Relaxed structures: InScZnO4

Hydrostatic pressure was applied to InScZnO4. The atoms and the lattice relaxed at each pressure.

InScZnO4 (R3m), at 4 GPa, relaxed in LDA (VASP):
{"group": "R3m", "cell": {"a": 3.35, "c": 25.832}, "sites": [["In", "3a", 0, 0, 0.0001], ["O", "3a", 0, 0, 0.1215], ["O", "3a", 0, 0, 0.2954], ["O", "3a", 0, 0, 0.7074], ["O", "3a", 0, 0, 0.8682], ["Sc", "3a", 0, 0, 0.7869], ["Zn", "3a", 0, 0, 0.2206]]}

InScZnO4 (R3m), at 8 GPa, relaxed in LDA (VASP):
{"group": "R3m", "cell": {"a": 3.332, "c": 25.582}, "sites": [["In", "3a", 0, 0, 0.9999], ["O", "3a", 0, 0, 0.1216], ["O", "3a", 0, 0, 0.2953], ["O", "3a", 0, 0, 0.7074], ["O", "3a", 0, 0, 0.8686], ["Sc", "3a", 0, 0, 0.787], ["Zn", "3a", 0, 0, 0.2203]]}

InScZnO4 (R3m), at 12 GPa, relaxed in LDA (VASP):
{"group": "R3m", "cell": {"a": 3.315, "c": 25.351}, "sites": [["In", "3a", 0, 0, 0.9997], ["O", "3a", 0, 0, 0.1217], ["O", "3a", 0, 0, 0.2953], ["O", "3a", 0, 0, 0.7073], ["O", "3a", 0, 0, 0.8689], ["Sc", "3a", 0, 0, 0.787], ["Zn", "3a", 0, 0, 0.22]]}
